Computed properties of MgZnSnO4 (Pmc21)

This crystal was built from Mg2SnO4 (Imma) by relaxing it anew from a structure of space group Pbam, then replacing 50% of the Mg by Zn in an ordered pattern.

Structure relaxed by PBE in our DFT code. Also run on that structure: the hybrid HSE03 (our DFT code) and revPBE+U (VASP; U = 7.5 eV on Zn d).

Computing times, on virtual CPUs of a shared Intel Xeon (Granite Rapids) server
Method | k-points | One run
PBE (our DFT code) | 5×3×8 | 96 s on 1 CPU
revPBE+U (VASP) | 5×3×8 | not given
r2SCAN (our DFT code) | 5×3×8 | 95 s on 1 CPU
HSE03 (our DFT code) | 3×2×5 | 3.2 min on 2 CPUs
One run is the wall time to compute the 14-atom cell from scratch, at fixed geometry with those k-points, plus any analysis of its bands, orbitals and charges, which differs between methods.

An atom moved by 0.9 Å as the cell relaxed, so its bonds may not be those that it was built with.

data_MgZnSnO4
_symmetry_space_group_name_H-M 'Pmc21'
_symmetry_Int_Tables_number 26
_cell_length_a 3.237
_cell_length_b 5.294
_cell_length_c 9.73
_cell_angle_alpha 90
_cell_angle_beta 90
_cell_angle_gamma 90
loop_
_atom_site_label
_atom_site_fract_x
_atom_site_fract_y
_atom_site_fract_z
O1 0 0.0003 0.8553
O2 0.5 0.1213 0.6167
O3 0 0.4017 0.1172
O4 0.5 0.4284 0.3806
Zn1 0.5 0.2165 0.8331
Mg1 0.5 0.2446 0.1924
Sn1 0 0.7168 0.0047

Band gap (eV): PBE gives 1.59, HSE03 gives 3.00, revPBE+U gives 1.72
Formation energy (eV/atom): PBE gives −1.834
Volume per atom (Å³): PBE gives 11.91
Harmonic-mean electron mass (m_e): PBE gives 0.220
Harmonic-mean hole mass (m_e): PBE gives 3.03

In PBE the gap is direct; the valence edge is mainly O p; the conduction edge is mainly O s, Zn s and Sn s. r2SCAN in our DFT code disagrees on the harmonic-mean hole mass, giving 3.94 m_e. Local-orbital PBE in the program SIESTA disagrees on the harmonic-mean hole mass, giving 2.26 m_e. The force field rigid-ion Morse has no result, as it relaxes the crystal to another structure.

At 0 K, the machine-learned potential MACE-MPA-0 finds no imaginary vibration in a supercell of 56 atoms.